Relaxed structures: B4NPAs2

In B4NPAs2, every B atom was replaced by Al or Ga. Each began in the structure of B4NPAs2, and the atoms and the lattice relaxed within its symmetry.

B4NPAs2 (R3m), unstable to distortion according to a learned potential, relaxed in PBEsol:
{"group": "R3m", "cell": {"a": 3.169, "c": 30.885}, "sites": [["As", "3a", 0, 0, 0.3143], ["As", "3a", 0, 0, 0.5572], ["B", "3a", 0, 0, 0.0054], ["B", "3a", 0, 0, 0.248], ["B", "3a", 0, 0, 0.491], ["B", "3a", 0, 0, 0.7576], ["N", "3a", 0, 0, 0.8085], ["P", "3a", 0, 0, 0.068]]}

Al4NPAs2 (R3m), unstable to distortion according to a learned potential, relaxed in PBEsol:
{"group": "R3m", "cell": {"a": 3.754, "c": 37.14}, "sites": [["Al", "3a", 0, 0, 0.0057], ["Al", "3a", 0, 0, 0.2475], ["Al", "3a", 0, 0, 0.4897], ["Al", "3a", 0, 0, 0.7595], ["As", "3a", 0, 0, 0.313], ["As", "3a", 0, 0, 0.555], ["N", "3a", 0, 0, 0.8104], ["P", "3a", 0, 0, 0.0691]]}

Ga4NPAs2 (R3m), unstable to distortion according to a learned potential, relaxed in PBEsol:
{"group": "R3m", "cell": {"a": 3.775, "c": 37.132}, "sites": [["As", "3a", 0, 0, 0.3133], ["As", "3a", 0, 0, 0.5562], ["Ga", "3a", 0, 0, 0.0056], ["Ga", "3a", 0, 0, 0.248], ["Ga", "3a", 0, 0, 0.4902], ["Ga", "3a", 0, 0, 0.7578], ["N", "3a", 0, 0, 0.8104], ["P", "3a", 0, 0, 0.0684]]}
